Relaxed structures: LaPdSi

Films of LaPdSi were cut with (100) or (110) faces. Each has the bulk's composition, and bare surfaces. Indices refer to the conventional cell of the ordered crystal (I41md). The in-plane lattice was held at the bulk's, and all atoms relaxed.

LaPdSi (I41md), relaxed in r2SCAN+D3(BJ)-ATM:
{"group": "I4_1md", "cell": {"a": 4.261, "c": 14.649}, "sites": [["La", "4a", 0, 0, 0.0002], ["Pd", "4a", 0, 0, 0.5864], ["Si", "4a", 0, 0, 0.4186]]}

The (100) surface of LaPdSi (I41md), 8.5 Å film, relaxed in r2SCAN:
24
Lattice="14.6847 0 0 0 4.2795 0 0 0 19.3456" pbc="T T F"
Pd 1.357 2.14 6.423
La 11.487 0 6.51
Pd 4.714 0 6.587
Si 13.719 2.14 6.641
Si 2.335 0 6.669
La 6.971 2.14 6.682
Pd 8.601 0 8.222
Si 9.84 2.14 8.252
Si 6.059 0 8.604
Pd 12.306 2.14 8.588
La 0.109 0 8.823
La 3.574 2.14 8.76
La 7.451 2.14 10.523
La 10.916 0 10.586
Si 13.402 2.14 10.741
Pd 4.963 0 10.758
Si 2.498 0 11.094
Pd 1.259 2.14 11.123
Si 6.377 0 12.705
La 14.313 0 12.664
Si 9.677 2.14 12.677
La 4.145 2.14 12.836
Pd 12.056 2.14 12.759
Pd 8.699 0 12.923

The (100) surface of LaPdSi (I41md), 8.5 Å film, relaxed in PBEsol:
24
Lattice="14.5311 0 0 0 4.2308 0 0 0 19.3456" pbc="T T F"
Pd 1.355 2.115 6.446
Pd 4.695 0 6.608
La 11.327 0 6.569
Si 13.572 2.115 6.636
Si 2.332 0 6.71
La 6.898 2.115 6.715
Pd 8.497 0 8.243
Si 9.729 2.115 8.329
Si 5.999 0 8.641
Pd 12.175 2.115 8.575
La 0.1 0 8.811
La 3.544 2.115 8.759
La 7.366 2.115 10.534
La 10.81 0 10.587
Si 13.265 2.115 10.704
Pd 4.91 0 10.77
Si 2.463 0 11.017
Pd 1.231 2.115 11.102
La 14.163 0 12.63
Si 9.597 2.115 12.636
Si 6.306 0 12.71
Pd 11.961 2.115 12.738
La 4.062 2.115 12.776
Pd 8.62 0 12.899

The (100) surface of LaPdSi (I41md), 8.5 Å film, relaxed in r2SCAN+D3(BJ)-ATM:
24
Lattice="14.6465 0 0 0 4.2614 0 0 0 19.3456" pbc="T T F"
Pd 1.352 2.131 6.424
La 11.45 0 6.511
Pd 4.706 0 6.588
Si 13.68 2.131 6.642
Si 2.332 0 6.68
La 6.955 2.131 6.682
Pd 8.578 0 8.232
Si 9.815 2.131 8.263
Si 6.045 0 8.606
Pd 12.275 2.131 8.591
La 0.108 0 8.823
La 3.565 2.131 8.763
La 7.431 2.131 10.522
La 10.889 0 10.583
Si 13.368 2.131 10.739
Pd 4.952 0 10.754
Si 2.492 0 11.083
Pd 1.254 2.131 11.114
Si 6.356 0 12.704
La 14.278 0 12.664
Si 9.655 2.131 12.666
La 4.127 2.131 12.835
Pd 12.029 2.131 12.757
Pd 8.675 0 12.922

The (110) surface of LaPdSi (I41md), 12.0 Å film, relaxed in r2SCAN:
24
Lattice="7.9415 -0.0029 0 -2.3042 5.5964 0 0 0 23.4698" pbc="T T F"
La 3.997 0.13 6.63
Pd 1.776 2.279 6.574
Si 3.904 3.285 6.582
Pd 4.491 5.171 7.875
Si 1.059 0.468 7.978
La 6.774 2.737 7.981
Pd 0.469 5.072 9.378
Si 5.09 0.433 9.485
La 2.809 2.803 9.532
Si -0.07 3.215 10.917
Pd 5.577 2.305 10.984
La 5.608 5.545 11.015
Pd 1.606 2.307 12.486
La 1.637 5.547 12.455
Si 3.9 3.214 12.552
La 6.78 2.801 13.938
Si 1.119 0.434 13.985
Pd 4.44 5.07 14.092
Si 5.03 0.467 15.492
La 2.803 2.738 15.489
Pd 0.52 5.172 15.594
La 0.026 0.131 16.84
Pd 5.747 2.278 16.896
Si -0.066 3.286 16.887

The (110) surface of LaPdSi (I41md), 12.0 Å film, relaxed in PBEsol:
24
Lattice="7.8573 -0.0003 0 -2.2779 5.5327 0 0 0 23.4698" pbc="T T F"
Pd 1.742 2.276 6.632
Si 3.888 3.221 6.637
La 3.949 0.108 6.684
Pd 4.433 5.116 7.913
Si 1.037 0.486 8.04
La 6.7 2.717 8.019
Pd 0.473 5.018 9.401
Si 5.041 0.418 9.522
La 2.786 2.767 9.554
Si -0.067 3.182 10.924
Pd 5.522 2.284 10.994
La 5.55 5.487 11.024
La 1.622 5.487 12.446
Pd 1.593 2.284 12.476
Si 3.862 3.181 12.546
Si 1.113 0.418 13.948
La 6.715 2.767 13.916
Pd 4.402 5.018 14.069
Si 4.966 0.486 15.43
La 2.771 2.717 15.451
Pd 0.505 5.117 15.556
La 0.02 0.108 16.786
Pd 5.671 2.276 16.838
Si -0.041 3.221 16.833

The (110) surface of LaPdSi (I41md), 12.0 Å film, relaxed in r2SCAN+D3(BJ)-ATM:
24
Lattice="7.919 0.0018 0 -2.2944 5.5726 0 0 0 23.4698" pbc="T T F"
La 3.982 0.126 6.637
Pd 1.764 2.276 6.586
Si 3.898 3.269 6.589
Pd 4.482 5.15 7.888
Si 1.055 0.471 7.996
La 6.756 2.731 7.987
Pd 0.473 5.054 9.389
Si 5.077 0.433 9.49
La 2.805 2.794 9.54
Si -0.067 3.202 10.92
Pd 5.565 2.299 10.986
La 5.596 5.527 11.019
Pd 1.605 2.298 12.484
La 1.636 5.526 12.451
Si 3.892 3.203 12.55
La 6.765 2.794 13.93
Si 1.117 0.432 13.98
Pd 4.432 5.055 14.08
Si 5.015 0.472 15.474
La 2.796 2.73 15.483
Pd 0.522 5.149 15.582
La 0.023 0.125 16.833
Pd 5.724 2.277 16.884
Si -0.062 3.268 16.88
